Relaxed structures: MgFe6Ge4

Films of MgFe6Ge4 with (10-11) faces were cut to different thicknesses. Each has the bulk's composition, and bare surfaces. Indices refer to the conventional cell of the ordered crystal (R-3m). The in-plane lattice was held at the bulk's, and all atoms relaxed.

The (10-11) surface of MgFe6Ge4 (R-3m), 4.2 Å film, spin-polarized, relaxed in PBEsol:
11
Lattice="4.9543 0 0 -2.4772 6.6687 0 0 0 16.3647" pbc="T T F"
Ge 0 3.425 6.712
Ge 2.477 6.323 6.85
Fe 2.477 3.937 7.21
Fe 1.341 1.541 7.378
Fe 3.614 1.541 7.378
Mg 0 5.748 8.182
Fe -1.137 3.287 8.987
Fe 1.137 3.287 8.987
Fe 0 0.891 9.155
Ge 2.477 5.174 9.515
Ge 2.477 1.404 9.652

The (10-11) surface of MgFe6Ge4 (R-3m), 4.2 Å film, spin-polarized, relaxed in r2SCAN (doubtful):
11
Lattice="5.0944 0 0 -2.5472 6.8436 0 0 0 16.3647" pbc="T T F"
Ge 0 3.557 6.684
Ge 2.547 6.443 6.849
Fe 2.547 3.999 7.039
Fe 1.291 1.592 7.365
Fe 3.803 1.592 7.365
Mg 0 5.899 8.182
Fe 1.256 3.363 9
Fe 3.838 3.363 9
Fe 0 0.956 9.326
Ge 2.547 5.355 9.516
Ge 2.547 1.398 9.681

The (10-11) surface of MgFe6Ge4 (R-3m), 8.4 Å film, spin-polarized, relaxed in PBEsol:
22
Lattice="4.9543 0 0 -2.4772 6.6687 0 0 0 20.5558" pbc="T T F"
Mg 0 6.618 6.253
Ge 0 0.212 7.034
Fe 1.332 2.165 7.303
Fe 3.622 2.165 7.303
Ge 0 4.128 7.313
Fe 2.477 4.422 7.454
Ge 2.477 1.193 9.176
Fe 0 1.348 9.221
Fe -1.25 3.516 9.392
Fe 1.25 3.516 9.392
Ge 2.477 5.607 9.626
Ge 0 4.97 10.93
Fe 1.25 0.392 11.164
Fe 3.704 0.392 11.164
Fe 0 2.56 11.335
Ge 2.477 2.715 11.38
Fe 0 6.154 13.102
Ge 2.477 6.448 13.243
Fe 1.332 1.743 13.252
Fe 3.622 1.743 13.252
Ge 0 3.695 13.522
Mg 2.477 3.959 14.303

The (10-11) surface of MgFe6Ge4 (R-3m), 8.4 Å film, spin-polarized, relaxed in r2SCAN (doubtful):
22
Lattice="5.0944 0 0 -2.5472 6.8436 0 0 0 20.5558" pbc="T T F"
Mg 0 6.772 6.32
Ge 0 0.236 6.85
Ge 0 4.233 7.111
Fe 1.316 2.215 7.324
Fe 3.779 2.215 7.324
Fe 2.547 4.598 7.379
Ge 2.547 1.209 9.192
Fe 0 1.298 9.246
Fe -1.282 3.628 9.314
Fe 1.282 3.628 9.314
Ge 2.547 5.738 9.654
Ge 0 5.116 10.902
Fe 1.282 0.383 11.242
Fe 3.812 0.383 11.242
Fe 0 2.713 11.31
Ge 2.547 2.801 11.364
Fe 1.316 1.795 13.232
Fe 3.779 1.795 13.232
Fe 0 6.256 13.177
Ge 2.547 6.621 13.445
Ge 0 3.774 13.706
Mg 2.547 4.082 14.236

The (10-11) surface of MgFe6Ge4 (R-3m), 12.6 Å film, spin-polarized, relaxed in PBEsol:
33
Lattice="4.9543 0 0 -2.4772 6.6687 0 0 0 24.7469" pbc="T T F"
Mg 0 6.453 6.296
Ge 0 0.127 6.96
Fe 1.34 2.071 7.253
Fe 3.615 2.071 7.253
Ge 0 4.002 7.471
Fe 2.477 4.313 7.513
Ge 2.477 1.209 9.146
Fe 0 1.397 9.153
Ge 2.477 5.611 9.511
Fe -1.272 3.467 9.563
Fe 1.272 3.467 9.563
Ge 0 5.082 10.895
Fe 1.195 0.389 11.056
Fe 3.759 0.389 11.056
Ge 2.477 2.368 11.564
Fe 0 2.754 11.582
Mg 2.477 4.828 12.373
Fe 2.477 0.233 13.165
Ge 0 0.62 13.183
Fe 1.282 2.599 13.691
Fe 3.672 2.599 13.691
Ge 0 4.574 13.852
Ge 2.477 4.045 15.236
Fe -1.272 6.189 15.184
Fe 1.272 6.189 15.184
Fe 2.477 1.591 15.594
Ge 0 1.779 15.601
Fe 2.477 5.344 17.234
Ge 0 5.654 17.276
Fe 1.137 0.916 17.494
Fe 3.817 0.916 17.494
Ge 2.477 2.86 17.787
Mg 0 3.204 18.451

The (10-11) surface of MgFe6Ge4 (R-3m), 12.6 Å film, spin-polarized, relaxed in r2SCAN (doubtful):
33
Lattice="5.0944 0 0 -2.5472 6.8436 0 0 0 24.7469" pbc="T T F"
Mg 0 6.424 6.251
Ge 2.547 6.818 6.692
Fe 1.346 1.999 6.96
Fe 3.749 1.999 6.96
Ge 0 3.962 7.339
Fe 2.547 4.219 7.474
Ge 2.547 1.289 8.951
Fe 0 1.383 8.958
Ge 2.547 5.748 9.416
Fe -1.261 3.512 9.556
Fe 1.261 3.512 9.556
Fe 1.234 0.537 10.938
Fe 3.86 0.537 10.938
Ge 0 5.28 10.927
Ge 2.547 2.506 11.575
Fe 0 2.796 11.637
Mg 2.547 4.955 12.373
Fe 2.547 0.27 13.11
Ge 0 0.56 13.172
Fe 1.313 2.529 13.808
Fe 3.781 2.529 13.808
Ge 0 4.629 13.82
Fe -1.261 6.397 15.191
Fe 1.261 6.397 15.191
Ge 2.547 4.162 15.331
Fe 2.547 1.683 15.789
Ge 0 1.777 15.796
Fe 2.547 5.691 17.273
Ge 0 5.948 17.408
Fe 1.201 1.067 17.786
Fe 3.893 1.067 17.786
Ge 2.547 3.091 18.055
Mg 0 3.485 18.496
